Orthorhombic Ir7Pt from first principles

Ir7Pt was derived from Ru7Pt (Fmm2; itself made from Ru by substitution) by replacing Ru by Ir.

Method
PBEsol: plane-wave DFT (VASP), gave the structure
PET-OMat-S: machine-learned potential, relaxed for itself

Computing times, on virtual CPUs of a shared Intel Xeon server
Method | k-points | One run
PBEsol (VASP) | 9×9×9 | 1.8 min on 4 CPUs
LAK (VASP) | 9×9×9 | 8.7 min on 6 CPUs
PET-OMat-S | n/a | under 1 s on 1 CPU
One run is the wall time to compute the 8-atom cell from scratch, at fixed geometry with those k-points, plus any analysis of its bands, orbitals and charges, which differs between methods.

The density of states is a broadened average over interpolated bands, and can be 20% or more from the value at the Fermi level itself.

Properties
Method | Formation energy (eV/atom) | Volume per atom (Å³) | Bulk modulus (GPa) | Density of states at E_F (states/eV per atom)
PBEsol | 0.119 | 14.26 | n/a | 1.24
PET-OMat-S | 0.114 | 14.71 | 321 | n/a

It has no band gap in PBEsol, and the states at the Fermi level are mainly Ir d. The tight-binding model GFN1-xTB disagrees on the volume per atom, giving 15.83 Å³.

Stability
At 0 K, PET-OMat-S finds no imaginary vibration in a supercell of 64 atoms. In PBEsol it is unstable against its elements.

Structure
Orthorhombic, Fmm2 (No. 42), with a = 5.443 Å, b = 8.894 Å, c = 9.429 Å
Ir 4a (0, 0, 0.292), 8b (1/4, 1/4, 0.207), 8d (0.250, 0, 0.042), 8c (0, 0.247, 0.459)
Pt 4a (0, 0, 0.792)